Relaxed structures: MgZrNb2O8

One point defect at a time was put into MgZrNb2O8: O vacancy (site 3 of 4); Nb vacancy (site 2 of 2). The perfect cell has 48 atoms. Its lattice was held, and the atoms relaxed.

MgZrNb2O8 (P2), relaxed in HSE06:
{"group": "P2", "cell": {"a": 4.803, "b": 5.694, "c": 5.07, "beta": 91.45}, "sites": [["Mg", "1d", 0.5, 0.3166, 0.5], ["Nb", "1a", 0, 0.1875, 0], ["Nb", "1b", 0, 0.8285, 0.5], ["O", "2e", 0.2118, 0.1039, 0.6897], ["O", "2e", 0.2226, 0.8882, 0.1839], ["O", "2e", 0.2609, 0.6198, 0.6581], ["O", "2e", 0.267, 0.3837, 0.1556], ["Zr", "1c", 0.5, 0.6762, 0]]}

MgZrNb2O8 (P2), relaxed in PBEsol:
{"group": "P2", "cell": {"a": 4.809, "b": 5.682, "c": 5.068, "beta": 91.5}, "sites": [["Mg", "1d", 0.5, 0.3171, 0.5], ["Nb", "1a", 0, 0.1882, 0], ["Nb", "1b", 0, 0.8274, 0.5], ["O", "2e", 0.214, 0.1028, 0.6895], ["O", "2e", 0.2231, 0.8898, 0.1845], ["O", "2e", 0.2615, 0.6161, 0.6589], ["O", "2e", 0.2676, 0.3857, 0.1566], ["Zr", "1c", 0.5, 0.6784, 0]]}

A neutral O vacancy (site 3 of 4) in MgZrNb2O8 (P2), 48-atom cell, spin-polarized, relaxed in HSE06:
47
Lattice="4.6757 5.6942 5.0669 -4.6757 5.6942 -5.0669 -4.9297 -5.6942 5.0698" pbc="T T T"
Nb -4.737 4.644 -2.494
Mg -2.442 7.35 -2.487
O -3.521 3.476 -1.707
O -3.779 6.244 -1.559
O -1.079 5.071 -0.894
O -1.249 7.878 -0.874
O -1.255 2.175 -0.774
O -6.055 2.27 -0.732
Nb -4.778 1.096 -0.023
Zr -2.367 3.861 0.005
Nb -0.061 1.101 0.138
O -3.713 -0.593 0.848
O -3.559 2.195 0.828
O -3.749 5.043 0.865
O -8.551 -0.617 1.012
O -5.89 0.688 1.544
O -1.061 6.284 1.571
O -1.06 0.634 1.666
O -1.275 3.517 1.744
O -1.292 9.211 1.701
Nb -4.952 -0.932 2.413
Nb -0.056 4.722 2.533
Mg -2.416 7.536 2.494
Mg -2.512 1.805 2.584
Nb -4.635 4.949 2.638
O -3.638 -2.293 3.218
O -3.62 3.492 3.337
O 1.256 3.543 3.259
O -3.827 0.493 3.533
O 0.921 6.313 3.455
O -3.756 6.314 3.647
O -1.188 -0.669 4.146
O -1.155 5.044 4.143
O -1.395 2.174 4.302
O 3.685 5.141 4.257
Zr -2.75 -1.822 4.804
Nb -4.955 1.044 5.037
Zr 2.301 3.887 5.013
Nb -0.137 1.038 5.069
Zr -2.551 3.845 5.077
O -3.697 2.175 5.836
O 1.133 2.159 5.811
O -3.628 -3.454 5.9
O -3.879 -0.63 6.009
O -1.19 0.489 6.668
O -1.503 3.472 6.807
Mg -2.593 1.79 7.58

A neutral O vacancy (site 3 of 4) in MgZrNb2O8 (P2), 48-atom cell, spin-polarized, relaxed in PBEsol:
47
Lattice="4.6793 5.6819 5.0631 -4.6793 5.6819 -5.0631 -4.9379 -5.6819 5.07" pbc="T T T"
Nb -4.723 4.627 -2.499
Mg -2.444 7.39 -2.507
O -3.518 3.445 -1.679
O -3.76 6.229 -1.563
O -1.075 5.053 -0.943
O -1.24 7.864 -0.881
O -1.261 2.18 -0.785
O -6.089 2.298 -0.742
Nb -4.808 1.118 -0.04
Zr -2.357 3.837 0.03
Nb -0.021 6.737 -0.013
Nb -0.054 1.106 0.145
O -3.553 2.179 0.834
O -3.746 -0.609 0.892
O -3.774 5.002 0.882
O -8.544 -0.597 1.012
O -5.884 0.666 1.574
O -1.086 6.253 1.557
O -1.062 0.624 1.676
O -1.294 9.185 1.682
O -1.306 3.456 1.776
Nb -4.968 -0.932 2.431
Nb -0.065 4.696 2.542
Mg -2.412 7.526 2.482
Mg -2.51 1.793 2.588
Nb -4.649 4.962 2.638
O -3.681 -2.295 3.137
O 1.263 3.489 3.248
O -3.646 3.475 3.336
O 0.936 6.28 3.476
O -3.771 0.418 3.588
O -3.736 6.285 3.649
O -1.171 -0.66 4.149
O -1.173 5.064 4.161
O 3.694 5.127 4.242
O -1.401 2.181 4.309
Zr -2.786 -1.731 4.755
Zr 2.284 3.888 4.995
Nb -0.131 1.033 5.062
Zr -2.553 3.851 5.065
O 1.156 2.156 5.797
O -3.632 -3.402 5.853
O -3.704 2.188 5.86
O -3.888 -0.617 6.027
O -1.207 0.489 6.673
O -1.506 3.451 6.816
Mg -2.602 1.789 7.592

A neutral O vacancy (site 3 of 4) in MgZrNb2O8 (P2), 48-atom cell, spin-polarized, relaxed in r2SCAN:
47
Lattice="4.6911 5.7009 5.0811 -4.6911 5.7009 -5.0811 -4.9418 -5.7009 5.0802" pbc="T T T"
Nb -4.751 4.641 -2.499
Mg -2.445 7.378 -2.498
O -3.532 3.459 -1.704
O -3.778 6.249 -1.564
O -1.083 5.079 -0.926
O -1.255 7.891 -0.882
O -1.262 2.184 -0.787
O -6.078 2.271 -0.761
Nb -4.792 1.108 -0.032
Zr -2.368 3.867 0.002
Nb -0.067 1.104 0.141
O -3.565 2.202 0.838
O -3.724 -0.597 0.873
O -3.77 5.038 0.873
O -8.572 -0.61 1.015
O -5.909 0.669 1.543
O -1.081 6.281 1.57
O -1.075 0.632 1.674
O -1.286 3.495 1.748
O -1.295 9.211 1.697
Nb -4.96 -0.938 2.424
Nb -0.061 4.717 2.537
Mg -2.426 7.545 2.493
Mg -2.516 1.819 2.588
Nb -4.652 4.94 2.629
O -3.647 -2.292 3.209
O 1.248 3.519 3.27
O -3.632 3.492 3.353
O -3.825 0.503 3.545
O 0.946 6.306 3.471
O -3.768 6.312 3.645
O -1.191 -0.664 4.16
O -1.158 5.059 4.153
O -1.399 2.193 4.301
O 3.701 5.146 4.265
Zr -2.749 -1.815 4.823
Zr 2.307 3.895 5.017
Nb -4.957 1.062 5.051
Nb -0.141 1.055 5.078
Zr -2.548 3.869 5.1
O 1.144 2.167 5.833
O -3.631 -3.457 5.909
O -3.701 2.189 5.869
O -3.887 -0.626 6.023
O -1.193 0.51 6.687
O -1.503 3.456 6.834
Mg -2.593 1.793 7.604

A neutral Nb vacancy (site 2 of 2) in MgZrNb2O8 (P2), 48-atom cell, spin-polarized, relaxed in HSE06:
47
Lattice="4.6757 5.6942 5.0669 -4.6757 5.6942 -5.0669 -4.9297 -5.6942 5.0698" pbc="T T T"
Nb -4.833 4.706 -2.594
Mg -2.3 7.378 -2.415
O -3.578 3.421 -1.891
O -3.608 6.031 -1.407
O -1.002 5.08 -0.992
O -6.057 2.235 -0.762
O -1.239 2.272 -0.754
O -1.219 7.848 -0.665
Zr -2.604 4.102 -0.303
Nb -4.961 0.975 -0.016
O -3.538 2.305 0.702
O -8.543 -0.629 0.937
O -3.698 -0.623 0.994
O -3.798 5.083 0.996
O -1.684 3.247 1.448
O -1.299 6.429 1.411
O -1.014 0.617 1.623
O -5.813 0.654 1.645
O -1.386 9.237 1.726
O -6.152 3.56 1.869
Nb -4.793 -1.018 2.538
Mg -2.504 1.721 2.533
Nb -4.846 4.71 2.589
Mg -2.526 7.6 2.592
O -3.569 3.541 3.311
O -3.626 -2.18 3.419
O -3.835 0.602 3.442
O 1.143 3.187 3.395
O -3.884 6.325 3.502
O 1.253 6.284 3.702
O -1.194 -0.657 4.141
O -1.364 2.174 4.236
O 3.685 5.074 4.199
O -1.146 5.206 4.239
Zr -2.454 3.915 5.024
Zr 2.254 3.864 4.991
Nb -4.912 -4.572 5.072
Nb -4.762 1.001 5.086
Nb -0.168 1.045 5.093
Zr -2.606 -1.766 5.23
O -3.595 2.222 5.827
O 1.068 2.222 5.834
O -3.644 -3.52 5.904
O -3.915 -0.523 5.949
O -1.201 0.599 6.648
O -1.392 3.548 6.779
Mg -2.545 1.854 7.554

A neutral Nb vacancy (site 2 of 2) in MgZrNb2O8 (P2), 48-atom cell, spin-polarized, relaxed in PBEsol:
47
Lattice="4.6793 5.6819 5.0631 -4.6793 5.6819 -5.0631 -4.9379 -5.6819 5.07" pbc="T T T"
Nb -4.851 4.652 -2.62
Mg -2.31 7.357 -2.403
O -3.615 3.351 -1.888
O -3.583 5.974 -1.405
O -1 5.092 -0.955
O -6.052 2.227 -0.789
O -1.233 2.296 -0.762
O -1.221 7.887 -0.661
Zr -2.615 4.102 -0.314
Nb -4.944 0.946 -0.038
O -3.552 2.264 0.657
O -8.549 -0.617 0.932
O -3.784 5.094 0.999
O -3.703 -0.577 1.058
O -1.298 6.512 1.35
O -1.657 3.24 1.364
O -5.848 0.633 1.622
O -1.001 0.631 1.624
O -1.448 9.272 1.648
O -6.138 3.532 1.904
Mg -2.519 1.752 2.5
Mg 2.337 7.433 2.53
Mg -2.512 7.62 2.534
Nb -4.801 -1.01 2.579
Nb -4.828 4.723 2.598
O -3.558 3.531 3.308
O -3.878 0.633 3.436
O -3.617 -2.182 3.453
O 1.078 3.056 3.49
O -3.874 6.352 3.501
O 1.279 6.068 3.8
O -1.19 -0.662 4.117
O -1.424 2.146 4.231
O -1.145 5.138 4.218
O 3.721 5.113 4.195
Zr 2.151 4.007 4.883
Nb -0.157 1.057 5.045
Nb -4.892 -4.54 5.101
Zr -2.457 3.876 5.061
Zr -2.547 -1.774 5.231
Nb -4.787 0.976 5.156
O 1.034 2.286 5.804
O -3.612 -3.494 5.944
O -3.599 2.224 5.864
O -3.867 -0.529 5.977
O -1.194 0.598 6.624
O -1.404 3.529 6.813

A neutral Nb vacancy (site 2 of 2) in MgZrNb2O8 (P2), 48-atom cell, spin-polarized, relaxed in r2SCAN:
47
Lattice="4.6911 5.7009 5.0811 -4.6911 5.7009 -5.0811 -4.9418 -5.7009 5.0802" pbc="T T T"
Nb -4.857 4.69 -2.608
Mg -2.311 7.389 -2.428
O -3.596 3.401 -1.886
O -3.61 6.037 -1.411
O -1.006 5.095 -0.992
O -6.07 2.244 -0.782
O -1.252 2.277 -0.766
O -1.23 7.877 -0.681
Zr -2.604 4.11 -0.295
Nb -4.964 0.983 -0.024
O -3.559 2.281 0.703
O -8.56 -0.622 0.94
O -3.706 -0.613 1.015
O -3.807 5.09 1
O -1.634 3.262 1.423
O -1.313 6.447 1.396
O -5.851 0.637 1.629
O -1.02 0.621 1.628
O -1.408 9.253 1.7
O -6.168 3.544 1.887
Mg -2.512 1.756 2.524
Nb -4.804 -1.029 2.554
Nb -4.852 4.714 2.599
Mg -2.525 7.623 2.583
O -3.563 3.534 3.315
O -3.633 -2.193 3.447
O -3.844 0.611 3.448
O 1.112 3.148 3.426
O -3.881 6.343 3.51
O 1.287 6.203 3.738
O -1.197 -0.66 4.144
O -1.382 2.176 4.24
O 3.717 5.091 4.22
O -1.131 5.197 4.221
Zr -2.448 3.93 5.043
Zr 2.223 3.921 4.959
Nb -4.913 -4.566 5.096
Nb -4.787 1.019 5.103
Nb -0.161 1.058 5.094
Zr -2.601 -1.75 5.255
O -3.638 -3.514 5.938
O -3.608 2.238 5.853
O 1.067 2.243 5.857
O -3.927 -0.518 5.986
O -1.214 0.588 6.657
O -1.393 3.532 6.801
Mg -2.567 1.834 7.578
